Relaxed structures: Co3Ga2SnGe

In Co3Ga2SnGe, the spins of the Co atoms were started parallel, alternating in sign from one plane of Co to the next, or absent. Indices refer to the conventional cell of the ordered crystal (C2/c). The atoms, the lattice and the sizes of the moments relaxed in each state.

Co3Ga2SnGe (C2/c), spins ferromagnetic, relaxed in r2SCAN:
{"group": "C2/c", "cell": {"a": 5.845, "b": 11.544, "c": 5.807, "beta": 91.39}, "sites": [["Co", "4d", 0.25, 0.25, 0.5], ["Co", "8f", 0.2346, 0.0111, 0.5046], ["Ga", "4e", 0, 0.1341, 0.25], ["Ga", "4e", 0, 0.3696, 0.25], ["Ge", "4e", 0, 0.1228, 0.75], ["Sn", "4e", 0, 0.3716, 0.75]]}

Co3Ga2SnGe (C2/c), spins ferromagnetic, relaxed in PBEsol:
{"group": "C2/c", "cell": {"a": 5.793, "b": 11.606, "c": 5.742, "beta": 91.39}, "sites": [["Co", "4d", 0.25, 0.25, 0.5], ["Co", "8f", 0.2347, 0.0129, 0.5067], ["Ga", "4e", 0, 0.1342, 0.25], ["Ga", "4e", 0, 0.3685, 0.25], ["Ge", "4e", 0, 0.1241, 0.75], ["Sn", "4e", 0, 0.3719, 0.75]]}

Co3Ga2SnGe (C2/c), no spin, relaxed in r2SCAN:
{"group": "C2/c", "cell": {"a": 5.802, "b": 11.661, "c": 5.731, "beta": 91.33}, "sites": [["Co", "4d", 0.25, 0.25, 0.5], ["Co", "8f", 0.235, 0.4876, 0.5068], ["Ga", "4e", 0, 0.1319, 0.25], ["Ga", "4e", 0, 0.3655, 0.25], ["Ge", "4e", 0, 0.3758, 0.75], ["Sn", "4e", 0, 0.1284, 0.75]]}

Co3Ga2SnGe (C2/c), no spin, relaxed in PBEsol:
{"group": "C2/c", "cell": {"a": 5.8, "b": 11.626, "c": 5.718, "beta": 91.37}, "sites": [["Co", "4d", 0.25, 0.25, 0.5], ["Co", "8f", 0.2347, 0.0132, 0.5073], ["Ga", "4e", 0, 0.1344, 0.25], ["Ga", "4e", 0, 0.3682, 0.25], ["Ge", "4e", 0, 0.1244, 0.75], ["Sn", "4e", 0, 0.372, 0.75]]}
